VSn3S4Te4 (C2)

VSn3S4Te4 was modelled from TiSn3S4Te4 (C2; itself made from SnS2 by substitution) by replacing Ti by V.

How was it computed?
PBEsol: plane-wave DFT (GPAW), gave the structure
HSE06: hybrid DFT (VASP), at the PBEsol geometry
MACE-MPA-0: machine-learned potential, relaxed for itself

Computing times, on virtual CPUs of a shared AMD EPYC server
Method | k-points | One run
PBEsol (GPAW) | 5×5×5 | 7.4 min on 8 CPUs
r2SCAN (VASP) | 5×5×5 | not given
HSE06 (VASP) | 3×3×3 | not given
MACE-MPA-0 | n/a | under 1 s on 1 CPU
PBEsol+DMFT (w2dynamics) | 6×6×6 | not given
One run is the wall time to compute the 12-atom cell from scratch, at fixed geometry with those k-points, plus any analysis of its bands, orbitals and charges, which differs between methods. DMFT's k-points and times are for primitive cells, which can have fewer atoms, and one run covers its bands and all the iterations of its loop.

The formation energy's elemental references include the S8 molecule. The density of states is a broadened average over interpolated bands, and can be 20% or more from the value at the Fermi level itself. The spins were started parallel, and another order may lie lower.

What does the calculation predict?
Formation energy (eV/atom): PBEsol gives −0.325, MACE-MPA-0 gives −0.337
Spin moment per atom (μB): PBEsol gives 0.05, HSE06 gives 0.14
Volume per atom (Å³): PBEsol gives 26.70, MACE-MPA-0 gives 28.49
Bulk modulus (GPa): MACE-MPA-0 gives 24
Density of states within 0.4 eV of E_F (states/eV per atom): PBEsol gives 0.52

It has no band gap in PBEsol, and the states at the Fermi level are mainly V d and Te p. Dynamical mean-field theory (PBEsol+DMFT in w2dynamics; U = 4.9 eV and J = 0.64 eV on V d; a static U of 3 eV on S p and 2 eV on Te p) describes the paramagnet at 600 K. Such results depend on U and J, and some true Mott insulators stay metals. The paramagnet is a metal whose quasiparticles are damped, so its mass enhancement is rough. It has a mass enhancement of 1.7 and unscreened d moments of up to 1.1 μB.

What is known of its stability?
At 0 K, MACE-MPA-0 finds no imaginary vibration at the zone centre.

Where are the atoms?
The crystal is monoclinic (C2). Its primitive cell in POSCAR format:
VSn3S4Te4
1.0
3.3002 -3.8086 5.4324
3.3002 3.8086 5.4324
-7.6991 0 0.072
S V Sn Te
4 1 3 4
Direct
0.4135 0.6118 0.2834
0.8299 0.6 0.6962
0.4 0.1701 0.3038
0.3882 0.5865 0.7166
0.5958 0.4042 0.5
0.1266 0.3721 0.5062
0.6093 0.3907 0
0.6279 0.8734 0.4938
0.8967 0.6458 0.2221
0.8579 0.1 0.2573
0.9 0.1421 0.7427
0.3542 0.1033 0.7779